Computed properties of Ga4P3F3 (Cm)

This crystal was built from Ga4N3F3 (Cm; itself made from Al2O3 by substitution) by replacing N by P.

The geometry is from r2SCAN (VASP, 520 eV cutoff) under symmetry constraints. Single-point runs followed with the hybrid HSE06@PBE (GPAW). Values from PBEsol (VASP) follow a separate relaxation.

Computing times, on virtual CPUs of a shared Intel Xeon server
Method | k-points | One run
r2SCAN (VASP) | 7×4×7 | not given
PBEsol (VASP) | 7×4×7 | not given
GLLB-SC (GPAW) | 7×4×7 | 3.6 min on 4 CPUs
HSE06@PBE (GPAW) | 4×2×4 | 4.5 min on 2 CPUs
One run is the wall time to compute the 10-atom cell from scratch, at fixed geometry with those k-points, plus any analysis of its bands, orbitals and charges, which differs between methods.

An atom moved by 1.2 Å as the cell relaxed, so its bonds may not be those that it was built with. The formation energy's elemental references include orthorhombic P.

data_Ga4P3F3
_symmetry_space_group_name_H-M 'Cm'
_symmetry_Int_Tables_number 8
_cell_length_a 12.952
_cell_length_b 3.934
_cell_length_c 6.682
_cell_angle_alpha 90
_cell_angle_beta 91.87
_cell_angle_gamma 90
loop_
_atom_site_label
_atom_site_fract_x
_atom_site_fract_y
_atom_site_fract_z
P1 0.4064 0 0.4804
P2 0.673 0 0.254
P3 0.9504 0 0.9959
F1 0.2585 0 0.9456
F2 0.1082 0 0.6107
F3 0.7453 0 0.6943
Ga1 0.2223 0 0.4281
Ga2 0.4958 0 0.1716
Ga3 0.7704 0 0.9688
Ga4 0.9608 0 0.6475

Property | Method and value
Band gap (eV) | r2SCAN gives 2.46, HSE06@PBE gives 2.89, PBEsol gives 1.92
Formation energy (eV/atom) | r2SCAN gives −1.366, PBEsol gives −1.205
Volume per atom (Å³) | r2SCAN gives 17.02, PBEsol gives 16.96
Harmonic-mean electron mass (m_e) | PBEsol gives 0.163
Harmonic-mean hole mass (m_e) | r2SCAN gives 0.32, PBEsol gives 0.30

In r2SCAN the valence edge is mainly P p.

At 0 K, the machine-learned potential SevenNet-0 finds no imaginary vibration in a supercell of 80 atoms.